Relaxed structures: CsPbI3

Biaxial strain was applied to CsPbI3 in the (001) plane. Positive strain is tensile. The atoms and the rest of the lattice relaxed, so that the only stress is the imposed one.

CsPbI3 (P4/mbm), -2% biaxial strain in the (001) plane, relaxed in PBE (VASP):
{"group": "P4/mbm", "cell": {"a": 8.662, "c": 6.577}, "sites": [["Cs", "2d", 0, 0.5, 0], ["I", "2a", 0, 0, 0], ["I", "4h", 0.1776, 0.3224, 0.5], ["Pb", "2b", 0, 0, 0.5]]}

CsPbI3 (P4/mbm), -1% biaxial strain in the (001) plane, relaxed in PBE (VASP):
{"group": "P4/mbm", "cell": {"a": 8.751, "c": 6.542}, "sites": [["Cs", "2d", 0, 0.5, 0], ["I", "2a", 0, 0, 0], ["I", "4h", 0.1813, 0.3187, 0.5], ["Pb", "2b", 0, 0, 0.5]]}

CsPbI3 (P4/mbm), +1% biaxial strain in the (001) plane, relaxed in PBE (VASP):
{"group": "P4/mbm", "cell": {"a": 8.927, "c": 6.479}, "sites": [["Cs", "2d", 0, 0.5, 0], ["I", "2a", 0, 0, 0], ["I", "4h", 0.1889, 0.3111, 0.5], ["Pb", "2b", 0, 0, 0.5]]}

CsPbI3 (P4/mbm), +2% biaxial strain in the (001) plane, relaxed in PBE (VASP):
{"group": "P4/mbm", "cell": {"a": 9.016, "c": 6.451}, "sites": [["Cs", "2d", 0, 0.5, 0], ["I", "2a", 0, 0, 0], ["I", "4h", 0.1929, 0.3071, 0.5], ["Pb", "2b", 0, 0, 0.5]]}

CsPbI3 (P4/mbm), +2% biaxial strain in the (001) plane, other dimensions held, relaxed in PBE (VASP):
{"group": "P4/mbm", "cell": {"a": 9.016, "c": 6.51}, "sites": [["Cs", "2d", 0, 0.5, 0], ["I", "2a", 0, 0, 0], ["I", "4h", 0.1921, 0.3079, 0.5], ["Pb", "2b", 0, 0, 0.5]]}
